Relaxed structures: PtAl

A uniaxial stress strained PtAl along [110]. Positive strain is tensile. The atoms and the rest of the lattice relaxed, so that the only stress is the imposed one.

PtAl (P213), relaxed in r2SCAN+SOC:
{"group": "P2_13", "cell": {"a": 4.874}, "sites": [["Al", "4a", 0.0942, 0.5942, 0.9058], ["Pt", "4a", 0.0955, 0.0955, 0.0955]]}

PtAl (P213), +0.5% uniaxial strain along [110], relaxed in r2SCAN:
{"group": "P2_1", "cell": {"a": 4.886, "b": 4.871, "c": 4.886, "beta": 90.38}, "sites": [["Al", "2a", 0.0937, 0.4061, 0.8443], ["Al", "2a", 0.4058, 0.5942, 0.3443], ["Pt", "2a", 0.0953, 0.9047, 0.655], ["Pt", "2a", 0.405, 0.095, 0.1544]]}

PtAl (P213), +0.5% uniaxial strain along [110], relaxed in PBEsol:
{"group": "P2_1", "cell": {"a": 4.876, "b": 4.861, "c": 4.876, "beta": 90.39}, "sites": [["Al", "2a", 0.0938, 0.406, 0.8444], ["Al", "2a", 0.4058, 0.5942, 0.3444], ["Pt", "2a", 0.0962, 0.9039, 0.6542], ["Pt", "2a", 0.4042, 0.0959, 0.1534]]}

PtAl (P213), +0.5% uniaxial strain along [110], relaxed in r2SCAN+SOC:
{"group": "P2_1", "cell": {"a": 4.882, "b": 4.867, "c": 4.882, "beta": 90.38}, "sites": [["Al", "2a", 0.0938, 0.406, 0.8445], ["Al", "2a", 0.4057, 0.5943, 0.3444], ["Pt", "2a", 0.0955, 0.9044, 0.6547], ["Pt", "2a", 0.4048, 0.0953, 0.1541]]}

PtAl (P213), +0.5% uniaxial strain along [110], relaxed in HSE06:
{"group": "P2_1", "cell": {"a": 4.88, "b": 4.864, "c": 4.881, "beta": 90.37}, "sites": [["Al", "2a", 0.0936, 0.4064, 0.8441], ["Al", "2a", 0.4062, 0.5939, 0.344], ["Pt", "2a", 0.0974, 0.9026, 0.6528], ["Pt", "2a", 0.4028, 0.0971, 0.1523]]}

PtAl (P213), +0.5% uniaxial strain along [110], relaxed in HSEsol:
{"group": "P2_1", "cell": {"a": 4.852, "b": 4.836, "c": 4.852, "beta": 90.38}, "sites": [["Al", "2a", 0.0936, 0.4063, 0.8441], ["Al", "2a", 0.4061, 0.594, 0.3441], ["Pt", "2a", 0.0977, 0.9023, 0.6526], ["Pt", "2a", 0.4026, 0.0974, 0.152]]}

PtAl (P213), +1% uniaxial strain along [110], relaxed in r2SCAN:
{"group": "P2_1", "cell": {"a": 4.894, "b": 4.864, "c": 4.895, "beta": 90.76}, "sites": [["Al", "2a", 0.0933, 0.4063, 0.8446], ["Al", "2a", 0.4058, 0.5942, 0.3445], ["Pt", "2a", 0.0954, 0.9046, 0.6553], ["Pt", "2a", 0.4053, 0.0949, 0.154]]}

PtAl (P213), +1% uniaxial strain along [110], relaxed in PBEsol:
{"group": "P2_1", "cell": {"a": 4.884, "b": 4.854, "c": 4.885, "beta": 90.77}, "sites": [["Al", "2a", 0.0933, 0.4063, 0.8446], ["Al", "2a", 0.4057, 0.5943, 0.3446], ["Pt", "2a", 0.0962, 0.9038, 0.6545], ["Pt", "2a", 0.4045, 0.0957, 0.153]]}

PtAl (P213), +1% uniaxial strain along [110], relaxed in r2SCAN+SOC:
{"group": "P2_1", "cell": {"a": 4.89, "b": 4.859, "c": 4.891, "beta": 90.76}, "sites": [["Al", "2a", 0.0933, 0.4062, 0.8447], ["Al", "2a", 0.4057, 0.5943, 0.3446], ["Pt", "2a", 0.0956, 0.9043, 0.655], ["Pt", "2a", 0.4051, 0.0952, 0.1536]]}

PtAl (P213), +1% uniaxial strain along [110], relaxed in HSE06:
{"group": "P2_1", "cell": {"a": 4.889, "b": 4.857, "c": 4.889, "beta": 90.74}, "sites": [["Al", "2a", 0.0932, 0.4066, 0.8442], ["Al", "2a", 0.4062, 0.594, 0.3442], ["Pt", "2a", 0.0974, 0.9025, 0.653], ["Pt", "2a", 0.4029, 0.097, 0.1519]]}

PtAl (P213), +1% uniaxial strain along [110], relaxed in HSEsol:
{"group": "P2_1", "cell": {"a": 4.86, "b": 4.829, "c": 4.861, "beta": 90.75}, "sites": [["Al", "2a", 0.0933, 0.4065, 0.8443], ["Al", "2a", 0.4061, 0.594, 0.3443], ["Pt", "2a", 0.0977, 0.9022, 0.6528], ["Pt", "2a", 0.4027, 0.0972, 0.1516]]}

PtAl (P213), +1.5% uniaxial strain along [110], relaxed in r2SCAN:
{"group": "P2_1", "cell": {"a": 4.902, "b": 4.857, "c": 4.904, "beta": 91.14}, "sites": [["Al", "2a", 0.0928, 0.4065, 0.8448], ["Al", "2a", 0.4058, 0.5942, 0.3447], ["Pt", "2a", 0.0954, 0.9045, 0.6555], ["Pt", "2a", 0.4056, 0.0948, 0.1535]]}

PtAl (P213), +1.5% uniaxial strain along [110], relaxed in PBEsol:
{"group": "P2_1", "cell": {"a": 4.892, "b": 4.847, "c": 4.893, "beta": 91.15}, "sites": [["Al", "2a", 0.0928, 0.4064, 0.8447], ["Al", "2a", 0.4057, 0.5943, 0.3449], ["Pt", "2a", 0.0963, 0.9037, 0.6547], ["Pt", "2a", 0.4048, 0.0956, 0.1525]]}

PtAl (P213), +1.5% uniaxial strain along [110], relaxed in r2SCAN+SOC:
{"group": "P2_1", "cell": {"a": 4.898, "b": 4.852, "c": 4.9, "beta": 91.14}, "sites": [["Al", "2a", 0.0928, 0.4064, 0.8449], ["Al", "2a", 0.4057, 0.5944, 0.3449], ["Pt", "2a", 0.0956, 0.9042, 0.6553], ["Pt", "2a", 0.4054, 0.095, 0.1532]]}

PtAl (P213), +1.5% uniaxial strain along [110], relaxed in HSE06:
{"group": "P2_1", "cell": {"a": 4.897, "b": 4.849, "c": 4.898, "beta": 91.11}, "sites": [["Al", "2a", 0.0929, 0.4068, 0.8444], ["Al", "2a", 0.4062, 0.594, 0.3444], ["Pt", "2a", 0.0975, 0.9024, 0.6533], ["Pt", "2a", 0.4031, 0.0968, 0.1515]]}

PtAl (P213), +1.5% uniaxial strain along [110], relaxed in HSEsol:
{"group": "P2_1", "cell": {"a": 4.868, "b": 4.822, "c": 4.869, "beta": 91.12}, "sites": [["Al", "2a", 0.0929, 0.4067, 0.8444], ["Al", "2a", 0.4061, 0.5941, 0.3444], ["Pt", "2a", 0.0978, 0.9021, 0.653], ["Pt", "2a", 0.4029, 0.0971, 0.1511]]}

PtAl (P213), +1.5% uniaxial strain along [110], other dimensions held, relaxed in r2SCAN:
{"group": "P2_1", "cell": {"a": 4.915, "b": 4.878, "c": 4.915, "beta": 90.85}, "sites": [["Al", "2a", 0.1555, 0.0935, 0.907], ["Al", "2a", 0.3444, 0.4059, 0.406], ["Pt", "2a", 0.1539, 0.9052, 0.4054], ["Pt", "2a", 0.3446, 0.5954, 0.9047]]}

PtAl (P213), +1.5% uniaxial strain along [110], other dimensions held, relaxed in PBEsol:
{"group": "P2_1", "cell": {"a": 4.905, "b": 4.868, "c": 4.905, "beta": 90.85}, "sites": [["Al", "2a", 0.1555, 0.0936, 0.907], ["Al", "2a", 0.3446, 0.4059, 0.4059], ["Pt", "2a", 0.1528, 0.9043, 0.4046], ["Pt", "2a", 0.3455, 0.5963, 0.9037]]}

PtAl (P213), +1.5% uniaxial strain along [110], other dimensions held, relaxed in r2SCAN+SOC:
{"group": "P2_1", "cell": {"a": 4.911, "b": 4.874, "c": 4.911, "beta": 90.85}, "sites": [["Al", "2a", 0.1554, 0.0936, 0.9069], ["Al", "2a", 0.3446, 0.4058, 0.4059], ["Pt", "2a", 0.1535, 0.9049, 0.4052], ["Pt", "2a", 0.3449, 0.5957, 0.9044]]}

PtAl (P213), +1.5% uniaxial strain along [110], other dimensions held, relaxed in HSE06:
{"group": "P2_1", "cell": {"a": 4.909, "b": 4.872, "c": 4.909, "beta": 90.85}, "sites": [["Al", "2a", 0.1559, 0.0932, 0.907], ["Al", "2a", 0.3441, 0.4062, 0.4063], ["Pt", "2a", 0.1517, 0.903, 0.4029], ["Pt", "2a", 0.347, 0.5977, 0.9024]]}

PtAl (P213), +1.5% uniaxial strain along [110], other dimensions held, relaxed in HSEsol:
{"group": "P2_1", "cell": {"a": 4.88, "b": 4.844, "c": 4.88, "beta": 90.85}, "sites": [["Al", "2a", 0.1559, 0.0933, 0.907], ["Al", "2a", 0.3442, 0.4061, 0.4062], ["Pt", "2a", 0.1513, 0.9027, 0.4026], ["Pt", "2a", 0.3472, 0.598, 0.9021]]}
